Monoclinic Co2AgCu from first principles

The starting structure is that of Cu (Fm-3m), with 1/2 of the Cu replaced by Co and 1/4 of the Cu replaced by Ag in one ordered arrangement.

Structure relaxed by PBEsol in the program VASP. Also run on that structure: SCAN (VASP). Relaxed separately: the machine-learned potential PET-OMat-S.

Computing times, on virtual CPUs of a shared AMD EPYC server
Method | k-points | One run
PBEsol (VASP) | 10×15×9 | 2.8 min on 6 CPUs
SCAN (VASP) | 10×15×9 | 10 min on 12 CPUs
PET-OMat-S | n/a | under 1 s on 1 CPU
One run is the wall time to compute the 4-atom cell from scratch, at fixed geometry with those k-points, plus any analysis of its bands, orbitals and charges, which differs between methods.

The Fermi velocity is from interpolated bands, which at times puts it 10 to 20% too low. The density of states is a broadened average over interpolated bands, and can be 20% or more from the value at the Fermi level itself. Bulk Co2AgCu was computed with parallel spins. At its relaxed geometry under PBEsol, the lower of two antiparallel starts ends about 40 meV per magnetic atom higher, and no other order was tried.

data_Co2AgCu
_symmetry_space_group_name_H-M 'P2/m'
_symmetry_Int_Tables_number 10
_cell_length_a 4.387
_cell_length_b 2.591
_cell_length_c 4.555
_cell_angle_alpha 90
_cell_angle_beta 108.02
_cell_angle_gamma 90
loop_
_atom_site_label
_atom_site_fract_x
_atom_site_fract_y
_atom_site_fract_z
Co1 0 0 0
Co2 0.5 0.5 0
Cu1 0.5 0 0.5
Ag1 0 0.5 0.5

At 0 K, PET-OMat-S finds no imaginary vibration in a supercell of 64 atoms. In PBEsol it is unstable against its elements.

Property | Method and value
Formation energy (eV/atom) | PBEsol gives 0.335, PET-OMat-S gives 0.326
Spin moment per atom (μB) | PBEsol gives 0.82, SCAN gives 0.90
Volume per atom (Å³) | PBEsol gives 12.31, PET-OMat-S gives 12.92
Bulk modulus (GPa) | PET-OMat-S gives 146
Density of states at E_F (states/eV per atom) | PBEsol gives 1.06, SCAN gives 0.48
Mean Fermi velocity (10⁵ m/s) | PBEsol gives 2.9, SCAN gives 5.0

It has no band gap in PBEsol, and the states at the Fermi level are mainly Co d.